Relaxed structures: Ga3AlO6

In Ga3AlO6, every Ga atom was replaced by Sc or In. Each began in the structure of Ga3AlO6, and the atoms and the lattice relaxed within its symmetry.

In3AlO6 (R3), held on the lattice of Ga3AlO6, relaxed in PBEsol (VASP):
{"group": "R3", "cell": {"a": 4.948, "c": 13.342}, "sites": [["Al", "3a", 0, 0, 0.3486], ["In", "3a", 0, 0, 0.1301], ["In", "3a", 0, 0, 0.6372], ["In", "3a", 0, 0, 0.8557], ["O", "9b", 0.0055, 0.6187, 0.0844], ["O", "9b", 0.0665, 0.3794, 0.9251]]}
